Relaxed structures: Mo5Cu2

In Mo5Cu2, every Cu atom was replaced by Ni, Ru or Ag. Each began in the structure of Mo5Cu2, and the atoms and the lattice relaxed within its symmetry.

Mo5Cu2 (C2/m), unstable to distortion according to a learned potential, relaxed in PBEsol:
{"group": "C2/m", "cell": {"a": 12.804, "b": 2.574, "c": 6.745, "beta": 114.48}, "sites": [["Cu", "4i", 0.214, 0.5, 0.1328], ["Mo", "2a", 0, 0, 0], ["Mo", "4i", 0.0807, 0.5, 0.7097], ["Mo", "4i", 0.144, 0, 0.4134]]}

Mo5Ni2 (C2/m), unstable to distortion according to a learned potential, relaxed in PBEsol:
{"group": "C2/m", "cell": {"a": 12.304, "b": 2.59, "c": 6.708, "beta": 112.94}, "sites": [["Mo", "2a", 0, 0, 0], ["Mo", "4i", 0.0884, 0.5, 0.717], ["Mo", "4i", 0.1422, 0, 0.4029], ["Ni", "4i", 0.2128, 0.5, 0.1291]]}

Mo5Ru2 (C2/m), unstable to distortion according to a learned potential, relaxed in r2SCAN:
{"group": "C2/m", "cell": {"a": 12.341, "b": 2.75, "c": 6.824, "beta": 113.41}, "sites": [["Mo", "2a", 0, 0, 0], ["Mo", "4i", 0.0803, 0.5, 0.7088], ["Mo", "4i", 0.1465, 0, 0.4065], ["Ru", "4i", 0.2182, 0.5, 0.1376]]}

Mo5Ru2 (C2/m), unstable to distortion according to a learned potential, relaxed in PBEsol:
{"group": "C2/m", "cell": {"a": 12.225, "b": 2.743, "c": 6.771, "beta": 113.22}, "sites": [["Mo", "2a", 0, 0, 0], ["Mo", "4i", 0.0795, 0.5, 0.7103], ["Mo", "4i", 0.1464, 0, 0.4093], ["Ru", "4i", 0.2176, 0.5, 0.1381]]}

Mo5Ag2 (C2/m), unstable to distortion according to a learned potential, relaxed in PBEsol:
{"group": "C2/m", "cell": {"a": 13.304, "b": 2.609, "c": 6.95, "beta": 114.37}, "sites": [["Ag", "4i", 0.2137, 0.5, 0.1407], ["Mo", "2a", 0, 0, 0], ["Mo", "4i", 0.0723, 0.5, 0.705], ["Mo", "4i", 0.141, 0, 0.4221]]}

Mo5Ag2 (C2/m), held on the lattice of Mo5Cu2, relaxed in r2SCAN:
{"group": "C2/m", "cell": {"a": 13.04, "b": 2.585, "c": 6.762, "beta": 115.07}, "sites": [["Ag", "4i", 0.2137, 0.5, 0.1379], ["Mo", "2a", 0, 0, 0], ["Mo", "4i", 0.0731, 0.5, 0.7019], ["Mo", "4i", 0.1429, 0, 0.4194]]}

Mo5Ag2 (C2/m), held on the lattice of Mo5Cu2, relaxed in PBEsol:
{"group": "C2/m", "cell": {"a": 12.805, "b": 2.574, "c": 6.745, "beta": 114.47}, "sites": [["Ag", "4i", 0.2141, 0.5, 0.1405], ["Mo", "2a", 0, 0, 0], ["Mo", "4i", 0.0729, 0.5, 0.7071], ["Mo", "4i", 0.1415, 0, 0.4213]]}
